Relaxed structures: Ti2Pt2SSe7

In Ti2Pt2SSe7, every Ti atom was replaced by V, Zr or Hf. Each began in the structure of Ti2Pt2SSe7, and the atoms and the lattice relaxed within its symmetry.

Zr2Pt2SSe7 (P3m1), held on the lattice of Ti2Pt2SSe7, relaxed in PBE+D3(BJ) (GPAW):
{"group": "P3m1", "cell": {"a": 3.62, "c": 21.545}, "sites": [["Pt", "1b", "1/3", "2/3", 0.2487], ["Pt", "1b", "1/3", "2/3", 0.752], ["S", "1a", 0, 0, 0.9285], ["Se", "1a", 0, 0, 0.1862], ["Se", "1a", 0, 0, 0.424], ["Se", "1a", 0, 0, 0.6896], ["Se", "1c", "2/3", "1/3", 0.0727], ["Se", "1c", "2/3", "1/3", 0.3113], ["Se", "1c", "2/3", "1/3", 0.5766], ["Se", "1c", "2/3", "1/3", 0.8146], ["Zr", "1b", "1/3", "2/3", 0.5003], ["Zr", "1b", "1/3", "2/3", 0.9955]]}
